Relaxed structures: Ti2NbMoN4

One point defect at a time was put into Ti2NbMoN4: N vacancy (next to 3 Nb and 3 Ti); Mo-on-Nb antisite; Mo vacancy. The perfect cell has 32 atoms. Its lattice was held, and the atoms relaxed.

Ti2NbMoN4 (P-3m1), relaxed in r2SCAN (VASP):
{"group": "P-3m1", "cell": {"a": 2.888, "c": 11.179}, "sites": [["Mo", "1a", 0, 0, 0], ["N", "2d", "1/3", "2/3", 0.127], ["N", "2d", "1/3", "2/3", 0.3687], ["Nb", "1b", 0, 0, 0.5], ["Ti", "2c", 0, 0, 0.2478]]}

Ti2NbMoN4 (P-3m1), relaxed in PBEsol (Quantum ESPRESSO):
{"group": "P-3m1", "cell": {"a": 2.862, "c": 11.112}, "sites": [["Mo", "1a", 0, 0, 0], ["N", "2d", "1/3", "2/3", 0.1264], ["N", "2d", "1/3", "2/3", 0.3684], ["Nb", "1b", 0, 0, 0.5], ["Ti", "2c", 0, 0, 0.2478]]}

A neutral N vacancy (next to 3 Nb and 3 Ti) in Ti2NbMoN4 (P-3m1), 32-atom cell, relaxed in r2SCAN (VASP):
{"group": "P3m1", "cell": {"a": 5.776, "c": 11.179}, "sites": [["Mo", "1b", "1/3", "2/3", 0.9995], ["Mo", "3d", 0.3073, 0.1537, 0.0004], ["N", "1a", 0, 0, 0.138], ["N", "1c", "2/3", "1/3", 0.6336], ["N", "1c", "2/3", "1/3", 0.8806], ["N", "3d", 0.0003, 0.5002, 0.3666], ["N", "3d", 0.1668, 0.3335, 0.6304], ["N", "3d", 0.167, 0.3339, 0.8726], ["N", "3d", 0.5001, 0.0001, 0.1242], ["Nb", "1b", "1/3", "2/3", 0.4981], ["Nb", "3d", 0.3449, 0.1725, 0.5025], ["Ti", "1b", "1/3", "2/3", 0.2457], ["Ti", "1b", "1/3", "2/3", 0.7501], ["Ti", "3d", 0.3354, 0.1677, 0.7532], ["Ti", "3d", 0.3474, 0.1737, 0.2454]]}

A neutral N vacancy (next to 3 Nb and 3 Ti) in Ti2NbMoN4 (P-3m1), 32-atom cell, relaxed in PBEsol (Quantum ESPRESSO):
{"group": "P3m1", "cell": {"a": 5.724, "c": 11.112}, "sites": [["Mo", "1b", "1/3", "2/3", 0.9993], ["Mo", "3d", 0.3166, 0.1583, 0.0004], ["N", "1a", 0, 0, 0.1344], ["N", "1c", "2/3", "1/3", 0.6324], ["N", "1c", "2/3", "1/3", 0.8783], ["N", "3d", 0.1666, 0.3333, 0.6308], ["N", "3d", 0.167, 0.334, 0.8731], ["N", "3d", 0.5002, 0.0004, 0.3671], ["N", "3d", 0.5005, 0.001, 0.1249], ["Nb", "1b", "1/3", "2/3", 0.4985], ["Nb", "3d", 0.3425, 0.1712, 0.5022], ["Ti", "1b", "1/3", "2/3", 0.2463], ["Ti", "1b", "1/3", "2/3", 0.7507], ["Ti", "3d", 0.3343, 0.1671, 0.7529], ["Ti", "3d", 0.3438, 0.1719, 0.2458]]}

A neutral Mo-on-Nb antisite in Ti2NbMoN4 (P-3m1), 32-atom cell, relaxed in r2SCAN (VASP):
{"group": "P-3m1", "cell": {"a": 5.776, "c": 11.179}, "sites": [["Mo", "1a", 0, 0, 0], ["Mo", "1b", 0, 0, 0.5], ["Mo", "3e", 0, 0.5, 0], ["N", "2d", "1/3", "2/3", 0.6304], ["N", "2d", "1/3", "2/3", 0.8729], ["N", "6i", 0.1657, 0.3314, 0.3696], ["N", "6i", 0.1666, 0.3332, 0.1271], ["Nb", "3f", 0, 0.5, 0.5], ["Ti", "2c", 0, 0, 0.2495], ["Ti", "6i", 0.0005, 0.5002, 0.752]]}

A neutral Mo-on-Nb antisite in Ti2NbMoN4 (P-3m1), 32-atom cell, relaxed in PBEsol (Quantum ESPRESSO):
{"group": "P-3m1", "cell": {"a": 5.724, "c": 11.112}, "sites": [["Mo", "1a", 0, 0, 0], ["Mo", "1b", 0, 0, 0.5], ["Mo", "3e", 0, 0.5, 0], ["N", "2d", "1/3", "2/3", 0.6308], ["N", "2d", "1/3", "2/3", 0.8734], ["N", "6i", 0.1652, 0.3305, 0.3696], ["N", "6i", 0.1666, 0.3332, 0.1266], ["Nb", "3f", 0, 0.5, 0.5], ["Ti", "2c", 0, 0, 0.2492], ["Ti", "6i", 0.0007, 0.5003, 0.752]]}

A neutral Mo vacancy in Ti2NbMoN4 (P-3m1), 32-atom cell, relaxed in r2SCAN (VASP):
{"group": "P-3m1", "cell": {"a": 5.776, "c": 11.179}, "sites": [["Mo", "3e", 0, 0.5, 0], ["N", "2d", "1/3", "2/3", 0.6311], ["N", "2d", "1/3", "2/3", 0.8731], ["N", "6i", 0.1657, 0.3315, 0.3666], ["N", "6i", 0.1743, 0.3487, 0.1268], ["Nb", "1b", 0, 0, 0.5], ["Nb", "3f", 0, 0.5, 0.5], ["Ti", "2c", 0, 0, 0.2304], ["Ti", "6i", 0.0035, 0.5017, 0.2466]]}

A neutral Mo vacancy in Ti2NbMoN4 (P-3m1), 32-atom cell, relaxed in PBEsol (Quantum ESPRESSO):
{"group": "P-3m1", "cell": {"a": 5.724, "c": 11.112}, "sites": [["Mo", "3e", 0, 0.5, 0], ["N", "2d", "1/3", "2/3", 0.6312], ["N", "2d", "1/3", "2/3", 0.8742], ["N", "6i", 0.1656, 0.3312, 0.3665], ["N", "6i", 0.1745, 0.3489, 0.126], ["Nb", "1b", 0, 0, 0.5], ["Nb", "3f", 0, 0.5, 0.5], ["Ti", "2c", 0, 0, 0.2328], ["Ti", "6i", 0.0031, 0.5016, 0.2463]]}
